Monoclinic K3RbAg2Bi2 from first principles

K3RbAg2Bi2 was derived from Cs3RbAg2Bi2 (Pm) by replacing Cs by K.

Method
Structure relaxed by HSE06 in our DFT code. Also run on that structure: r2SCAN+rVV10 (VASP). Relaxed separately: r2SCAN (our DFT code) and the machine-learned potential PET-OMat-S+D3(BJ).

Computing times, on virtual CPUs of a shared AMD EPYC server
Method | k-points | One run
HSE06 (our DFT code) | 4×4×4 | 2 min on 2 CPUs
r2SCAN (our DFT code) | 4×4×4 | 89 s on 1 CPU
r2SCAN+rVV10 (VASP) | 4×4×4 | not given
TASK (VASP) | 4×4×4 | not given
LC-ωPBE (our DFT code) | 3×3×3 | 83 s on 2 CPUs
PET-OMat-S+D3(BJ) | n/a | under 1 s on 1 CPU
One run is the wall time to compute the 8-atom cell from scratch, at fixed geometry with those k-points, plus any analysis of its bands, orbitals and charges, which differs between methods. Semilocal runs correct the energies, forces and stresses of LC-ωPBE (our DFT code) for a coarse k-mesh, and a single run's time leaves them out.

Spin-orbit coupling is left out of the properties listed below, though the crystal holds Bi.

Structure
Monoclinic, Pm (No. 6), with a = 6.794 Å, b = 6.493 Å, c = 7.024 Å, β = 103.7°
Rb 1b (0.295, 1/2, 0.302)
Ag 2c (0.828, 0.249, 0.477)
K 1a (0.004, 0, 0.990), 1a (0.353, 0, 0.651), 1b (0.645, 1/2, 0.963)
Bi 1a (0.565, 0, 0.207), 1b (0.086, 1/2, 0.750)

Properties
Property | HSE06 | r2SCAN | PET-OMat-S+D3(BJ) | r2SCAN+rVV10
Band gap (eV) | 1.17 | 1.12 | n/a | 1.01
Formation energy (eV/atom) | −0.391 | −0.416 | −0.286 | n/a
Volume per atom (Å³) | 37.62 | 36.83 | 35.56 | n/a
Bulk modulus (GPa) | n/a | n/a | 17 | n/a
Harmonic-mean electron mass (m_e) | n/a | 0.201 | n/a | 0.191
Harmonic-mean hole mass (m_e) | n/a | 1.62 | n/a | 1.51

In HSE06 the gap is indirect. LC-ωPBE typically makes a semiconductor's gap 4.5 eV too wide. The hybrid LC-ωPBE in our DFT code disagrees on the band gap, giving 5.21 eV. TASK in the program VASP disagrees on the band gap, giving 2.15 eV.

Stability
At 0 K, HSE06 finds no imaginary vibration at the zone centre.